Relaxed structures: Si2CGe

A uniaxial stress strained Si2CGe along [0001]. Positive strain is tensile. Indices refer to the conventional cell of the ordered crystal (P3m1). The atoms and the rest of the lattice relaxed, so that the only stress is the imposed one.

Si2CGe (P3m1), relaxed in PBE:
{"group": "P3m1", "cell": {"a": 3.46, "c": 23.763}, "sites": [["C", "1a", 0, 0, 0.4892], ["C", "1a", 0, 0, 0.843], ["C", "1b", "1/3", "2/3", 0.5924], ["C", "1c", "2/3", "1/3", 0.9464], ["Ge", "1a", 0, 0, 0.2169], ["Ge", "1b", "1/3", "2/3", 0.0703], ["Ge", "1c", "2/3", "1/3", 0.3624], ["Ge", "1c", "2/3", "1/3", 0.7158], ["Si", "1a", 0, 0, 0.1171], ["Si", "1a", 0, 0, 0.4093], ["Si", "1a", 0, 0, 0.7625], ["Si", "1b", "1/3", "2/3", 0.5124], ["Si", "1b", "1/3", "2/3", 0.9692], ["Si", "1c", "2/3", "1/3", 0.2635], ["Si", "1c", "2/3", "1/3", 0.6151], ["Si", "1c", "2/3", "1/3", 0.8663]]}

Si2CGe (P3m1), -0.75% uniaxial strain along [0001], relaxed in PBE:
{"group": "P3m1", "cell": {"a": 3.473, "c": 23.583}, "sites": [["C", "1a", 0, 0, 0.4889], ["C", "1a", 0, 0, 0.8434], ["C", "1b", "1/3", "2/3", 0.5924], ["C", "1c", "2/3", "1/3", 0.9471], ["Ge", "1a", 0, 0, 0.2171], ["Ge", "1b", "1/3", "2/3", 0.0709], ["Ge", "1c", "2/3", "1/3", 0.3623], ["Ge", "1c", "2/3", "1/3", 0.716], ["Si", "1a", 0, 0, 0.117], ["Si", "1a", 0, 0, 0.4086], ["Si", "1a", 0, 0, 0.7624], ["Si", "1b", "1/3", "2/3", 0.512], ["Si", "1b", "1/3", "2/3", 0.9696], ["Si", "1c", "2/3", "1/3", 0.2627], ["Si", "1c", "2/3", "1/3", 0.615], ["Si", "1c", "2/3", "1/3", 0.8665]]}

Si2CGe (P3m1), -1.5% uniaxial strain along [0001], relaxed in PBE:
{"group": "P3m1", "cell": {"a": 3.484, "c": 23.405}, "sites": [["C", "1a", 0, 0, 0.4887], ["C", "1a", 0, 0, 0.8438], ["C", "1b", "1/3", "2/3", 0.5924], ["C", "1c", "2/3", "1/3", 0.9476], ["Ge", "1a", 0, 0, 0.2173], ["Ge", "1b", "1/3", "2/3", 0.0715], ["Ge", "1c", "2/3", "1/3", 0.3623], ["Ge", "1c", "2/3", "1/3", 0.7161], ["Si", "1a", 0, 0, 0.1168], ["Si", "1a", 0, 0, 0.4079], ["Si", "1a", 0, 0, 0.7624], ["Si", "1b", "1/3", "2/3", 0.5117], ["Si", "1b", "1/3", "2/3", 0.9699], ["Si", "1c", "2/3", "1/3", 0.2622], ["Si", "1c", "2/3", "1/3", 0.6148], ["Si", "1c", "2/3", "1/3", 0.8667]]}

Si2CGe (P3m1), -2.25% uniaxial strain along [0001], relaxed in PBE:
{"group": "P3m1", "cell": {"a": 3.493, "c": 23.227}, "sites": [["C", "1a", 0, 0, 0.4886], ["C", "1a", 0, 0, 0.8441], ["C", "1b", "1/3", "2/3", 0.5925], ["C", "1c", "2/3", "1/3", 0.948], ["Ge", "1a", 0, 0, 0.2173], ["Ge", "1b", "1/3", "2/3", 0.0719], ["Ge", "1c", "2/3", "1/3", 0.3623], ["Ge", "1c", "2/3", "1/3", 0.7163], ["Si", "1a", 0, 0, 0.1166], ["Si", "1a", 0, 0, 0.4074], ["Si", "1a", 0, 0, 0.7623], ["Si", "1b", "1/3", "2/3", 0.5114], ["Si", "1b", "1/3", "2/3", 0.9701], ["Si", "1c", "2/3", "1/3", 0.2618], ["Si", "1c", "2/3", "1/3", 0.6147], ["Si", "1c", "2/3", "1/3", 0.8668]]}

Si2CGe (P3m1), -2.25% uniaxial strain along [0001], other dimensions held, relaxed in PBE:
{"group": "P3m1", "cell": {"a": 3.461, "c": 23.227}, "sites": [["C", "1a", 0, 0, 0.4892], ["C", "1a", 0, 0, 0.844], ["C", "1b", "1/3", "2/3", 0.5928], ["C", "1c", "2/3", "1/3", 0.9477], ["Ge", "1a", 0, 0, 0.217], ["Ge", "1b", "1/3", "2/3", 0.0709], ["Ge", "1c", "2/3", "1/3", 0.3622], ["Ge", "1c", "2/3", "1/3", 0.7159], ["Si", "1a", 0, 0, 0.1168], ["Si", "1a", 0, 0, 0.4083], ["Si", "1a", 0, 0, 0.7624], ["Si", "1b", "1/3", "2/3", 0.5118], ["Si", "1b", "1/3", "2/3", 0.9695], ["Si", "1c", "2/3", "1/3", 0.2624], ["Si", "1c", "2/3", "1/3", 0.6147], ["Si", "1c", "2/3", "1/3", 0.8665]]}
